Relaxed structures: Cd4S2TeSe

In Cd4S2TeSe, a fraction x of the Cd atoms was replaced by Mg. Every composition used one cell of 16 atoms with 8 of these sites, and the atoms and the lattice relaxed.

Cd4S2TeSe (Pm), relaxed in PBEsol (VASP):
{"group": "Pm", "cell": {"a": 7.011, "b": 4.287, "c": 14.82, "beta": 90.02}, "sites": [["Cd", "1a", 0.0191, 0, 0.3465], ["Cd", "1a", 0.0207, 0, 0.8207], ["Cd", "1a", 0.47, 0, 0.9976], ["Cd", "1a", 0.4953, 0, 0.5018], ["Cd", "1b", 0.0196, 0.5, 0.084], ["Cd", "1b", 0.0205, 0.5, 0.5831], ["Cd", "1b", 0.4689, 0.5, 0.2518], ["Cd", "1b", 0.4959, 0.5, 0.7479], ["S", "1a", 0.3778, 0, 0.3377], ["S", "1a", 0.3816, 0, 0.8283], ["S", "1b", 0.3778, 0.5, 0.0835], ["S", "1b", 0.3827, 0.5, 0.5824], ["Se", "1a", 0.8745, 0, 0.5082], ["Se", "1b", 0.8753, 0.5, 0.7454], ["Te", "1a", 0.8686, 0, 0.9926], ["Te", "1b", 0.8676, 0.5, 0.2551]]}

Mg4S2TeSe (Pm), relaxed in PBEsol (VASP):
{"group": "Pm", "cell": {"a": 6.751, "b": 4.204, "c": 14.551, "beta": 90.04}, "sites": [["Mg", "1a", 0.0216, 0, 0.349], ["Mg", "1a", 0.0222, 0, 0.8178], ["Mg", "1a", 0.4568, 0, 0.9968], ["Mg", "1a", 0.4936, 0, 0.5029], ["Mg", "1b", 0.02, 0.5, 0.5833], ["Mg", "1b", 0.0232, 0.5, 0.0836], ["Mg", "1b", 0.4557, 0.5, 0.2528], ["Mg", "1b", 0.4943, 0.5, 0.7473], ["S", "1a", 0.3814, 0, 0.3394], ["S", "1a", 0.3849, 0, 0.8269], ["S", "1b", 0.3821, 0.5, 0.0838], ["S", "1b", 0.3853, 0.5, 0.5826], ["Se", "1a", 0.8781, 0, 0.5093], ["Se", "1b", 0.8791, 0.5, 0.7445], ["Te", "1a", 0.8694, 0, 0.9909], ["Te", "1b", 0.8683, 0.5, 0.2558]]}
